Relaxed structures: AlN

In AlN, every N atom was replaced by P, As or Sb. Each began in the structure of AlN, and the atoms and the lattice relaxed within its symmetry.

AlP (P63mc), relaxed in PBE (GPAW):
{"group": "P6_3mc", "cell": {"a": 3.891, "c": 6.387}, "sites": [["Al", "2b", "1/3", "2/3", 0.0026], ["P", "2b", "1/3", "2/3", 0.3774]]}
